Relaxed structures: Co2ZnSn4

Films of Co2ZnSn4 with (10-11) faces were cut to different thicknesses. Each has the bulk's composition, and bare surfaces. Indices refer to the conventional cell of the ordered crystal (R-3m). The in-plane lattice was held at the bulk's, and all atoms relaxed.

Co2ZnSn4 (R-3m), relaxed in r2SCAN+rVV10:
{"group": "R-3m", "cell": {"a": 4.196, "c": 25.895}, "sites": [["Co", "6c", 0, 0, 0.096], ["Sn", "6c", 0, 0, 0.2005], ["Sn", "6c", 0, 0, 0.3916], ["Zn", "3a", 0, 0, 0]]}

The (10-11) surface of Co2ZnSn4 (R-3m), 3.6 Å film, relaxed in r2SCAN:
7
Lattice="9 -0.0007 0 -0.987 4.0985 0 0 0 15.8102" pbc="T T F"
Sn 1.93 0.465 6.939
Sn 4.861 3.339 7.018
Co 2.478 2.765 7.665
Zn 0 2.168 7.905
Co 6.521 1.571 8.145
Sn 4.138 0.997 8.792
Sn 7.069 3.871 8.871

The (10-11) surface of Co2ZnSn4 (R-3m), 3.6 Å film, relaxed in PBEsol:
7
Lattice="8.9492 0.0002 0 -0.9811 4.0737 0 0 0 15.8102" pbc="T T F"
Sn 1.915 0.461 6.962
Sn 4.821 3.316 6.996
Co 2.471 2.75 7.732
Zn 0 2.155 7.905
Co 6.479 1.56 8.079
Sn 4.129 0.994 8.814
Sn 7.034 3.849 8.848

The (10-11) surface of Co2ZnSn4 (R-3m), 3.6 Å film, relaxed in r2SCAN+rVV10:
7
Lattice="8.966 0.0016 0 -0.9823 4.0787 0 0 0 15.8102" pbc="T T F"
Sn 1.919 0.462 6.929
Sn 4.849 3.325 7.017
Co 2.47 2.753 7.666
Zn 0 2.158 7.905
Co 6.496 1.565 8.144
Sn 4.118 0.992 8.793
Sn 7.047 3.855 8.881

The (10-11) surface of Co2ZnSn4 (R-3m), 7.2 Å film, relaxed in r2SCAN:
14
Lattice="9 -0.0007 0 -0.987 4.0985 0 0 0 19.404" pbc="T T F"
Sn 1.8 0.434 6.725
Sn 4.779 3.319 7.004
Co 2.244 2.709 7.758
Zn -0.102 2.144 7.995
Co 6.423 1.547 8.184
Sn 3.968 0.956 8.652
Sn 7.048 3.865 9.076
Sn 1.952 2.638 10.328
Sn 6.018 1.449 10.752
Co 3.563 0.858 11.22
Zn 1.088 0.262 11.409
Co 6.755 3.795 11.646
Sn 4.221 3.185 12.4
Sn 8.186 1.971 12.679

The (10-11) surface of Co2ZnSn4 (R-3m), 7.2 Å film, relaxed in PBEsol:
14
Lattice="8.9492 0.0002 0 -0.9811 4.0737 0 0 0 19.404" pbc="T T F"
Sn 1.791 0.431 6.733
Sn 4.776 3.305 7.021
Co 2.246 2.696 7.754
Zn -0.106 2.13 7.973
Co 6.398 1.541 8.178
Sn 3.948 0.951 8.665
Sn 7.038 3.85 9.094
Sn 1.912 2.615 10.31
Sn 5.983 1.441 10.739
Co 3.533 0.851 11.226
Zn 1.087 0.262 11.431
Co 6.704 3.769 11.65
Sn 4.173 3.16 12.383
Sn 8.139 1.96 12.671

The (10-11) surface of Co2ZnSn4 (R-3m), 7.2 Å film, relaxed in r2SCAN+rVV10:
14
Lattice="8.966 0.0016 0 -0.9823 4.0787 0 0 0 19.404" pbc="T T F"
Sn 1.792 0.432 6.724
Sn 4.77 3.306 7.01
Co 2.242 2.698 7.755
Zn -0.098 2.134 7.999
Co 6.405 1.543 8.187
Sn 3.955 0.952 8.657
Sn 7.034 3.852 9.087
Sn 1.933 2.623 10.316
Sn 5.995 1.444 10.747
Co 3.544 0.854 11.217
Zn 1.081 0.26 11.405
Co 6.725 3.777 11.649
Sn 4.197 3.168 12.394
Sn 8.157 1.964 12.68

The (10-11) surface of Co2ZnSn4 (R-3m), 10.8 Å film, relaxed in r2SCAN:
21
Lattice="9 -0.0007 0 -0.987 4.0985 0 0 0 22.9977" pbc="T T F"
Sn 1.796 0.433 6.656
Sn 4.79 3.322 7.052
Co 2.247 2.709 7.667
Zn -0.128 2.137 7.933
Co 6.425 1.547 8.239
Sn 3.925 0.945 8.655
Sn 7.065 3.87 9.129
Sn 1.79 2.599 10.179
Sn 5.977 1.439 10.764
Co 3.379 0.814 11.262
Zn 0.987 0.238 11.499
Co 6.608 3.759 11.735
Sn 4.009 3.134 12.234
Sn 8.197 1.974 12.819
Sn 2.921 0.704 13.868
Sn 6.061 3.628 14.343
Co 3.562 3.026 14.759
Zn 1.115 2.437 15.064
Co 7.74 1.864 15.331
Sn 5.196 1.251 15.946
Sn 0.177 0.043 16.341

The (10-11) surface of Co2ZnSn4 (R-3m), 10.8 Å film, relaxed in PBEsol:
21
Lattice="8.9492 0.0002 0 -0.9811 4.0737 0 0 0 22.9977" pbc="T T F"
Sn 1.819 0.438 6.667
Sn 4.823 3.316 7.095
Co 2.286 2.705 7.659
Zn -0.106 2.13 7.906
Co 6.432 1.549 8.265
Sn 3.93 0.946 8.676
Sn 7.097 3.864 9.175
Sn 1.746 2.576 10.157
Sn 5.958 1.435 10.78
Co 3.367 0.811 11.249
Zn 0.981 0.236 11.499
Co 6.563 3.736 11.749
Sn 3.972 3.112 12.218
Sn 8.184 1.971 12.841
Sn 2.834 0.682 13.823
Sn 6.001 3.6 14.322
Co 3.498 2.997 14.732
Zn 1.087 2.417 15.092
Co 7.645 1.841 15.338
Sn 5.108 1.23 15.903
Sn 0.144 0.035 16.33

The (10-11) surface of Co2ZnSn4 (R-3m), 10.8 Å film, relaxed in r2SCAN+rVV10:
21
Lattice="8.966 0.0016 0 -0.9823 4.0787 0 0 0 22.9977" pbc="T T F"
Sn 1.797 0.433 6.665
Sn 4.795 3.312 7.072
Co 2.258 2.701 7.67
Zn -0.115 2.13 7.94
Co 6.418 1.546 8.252
Sn 3.92 0.944 8.666
Sn 7.066 3.859 9.153
Sn 1.773 2.585 10.175
Sn 5.958 1.435 10.77
Co 3.37 0.812 11.256
Zn 0.983 0.237 11.499
Co 6.58 3.742 11.742
Sn 3.992 3.119 12.228
Sn 8.177 1.969 12.823
Sn 2.884 0.694 13.845
Sn 6.03 3.61 14.332
Co 3.532 3.008 14.746
Zn 1.099 2.422 15.057
Co 7.692 1.852 15.327
Sn 5.155 1.242 15.926
Sn 0.169 0.041 16.333
